Relaxed structures: La3CuGeSe7

One point defect at a time was put into La3CuGeSe7: Cu-on-Se antisite (site 1 of 3); Ge-on-Se antisite (site 1 of 3). The perfect cell has 24 atoms. Its lattice was held, and the atoms relaxed.

La3CuGeSe7 (P63), relaxed in PBE (Quantum ESPRESSO):
{"group": "P6_3", "cell": {"a": 10.807, "c": 6.21}, "sites": [["Cu", "2a", 0, 0, 0.3248], ["Ge", "2b", "1/3", "2/3", 0.9365], ["La", "6c", 0.1283, 0.7734, 0.3517], ["Se", "2b", "1/3", "2/3", 0.5567], ["Se", "6c", 0.0914, 0.8388, 0.8352], ["Se", "6c", 0.1009, 0.5193, 0.092]]}

A neutral Cu-on-Se antisite (site 1 of 3) in La3CuGeSe7 (P63), 24-atom cell, spin-polarized, relaxed in PBE (Quantum ESPRESSO):
{"group": "P3", "cell": {"a": 10.807, "c": 6.21}, "sites": [["Cu", "1a", 0, 0, 0.3374], ["Cu", "1a", 0, 0, 0.8341], ["Cu", "1b", "1/3", "2/3", 0.3467], ["Ge", "1b", "1/3", "2/3", 0.8664], ["Ge", "1c", "2/3", "1/3", 0.4554], ["La", "3d", 0.1166, 0.7699, 0.3491], ["La", "3d", 0.3557, 0.1228, 0.8691], ["Se", "1c", "2/3", "1/3", 0.0751], ["Se", "3d", 0.0875, 0.8353, 0.8446], ["Se", "3d", 0.1099, 0.5236, 0.1078], ["Se", "3d", 0.2521, 0.086, 0.3491], ["Se", "3d", 0.5157, 0.4149, 0.6118]]}

A neutral Ge-on-Se antisite (site 1 of 3) in La3CuGeSe7 (P63), 24-atom cell, spin-polarized, relaxed in PBE (Quantum ESPRESSO):
{"group": "P3", "cell": {"a": 10.807, "c": 6.21}, "sites": [["Cu", "1a", 0, 0, 0.3239], ["Cu", "1a", 0, 0, 0.8238], ["Ge", "1b", "1/3", "2/3", 0.5401], ["Ge", "1b", "1/3", "2/3", 0.9338], ["Ge", "1c", "2/3", "1/3", 0.4409], ["La", "3d", 0.1192, 0.7703, 0.3396], ["La", "3d", 0.3552, 0.1236, 0.8525], ["Se", "1c", "2/3", "1/3", 0.0611], ["Se", "3d", 0.0884, 0.8359, 0.8319], ["Se", "3d", 0.1016, 0.5163, 0.1054], ["Se", "3d", 0.2521, 0.0875, 0.3351], ["Se", "3d", 0.5162, 0.4149, 0.5975]]}
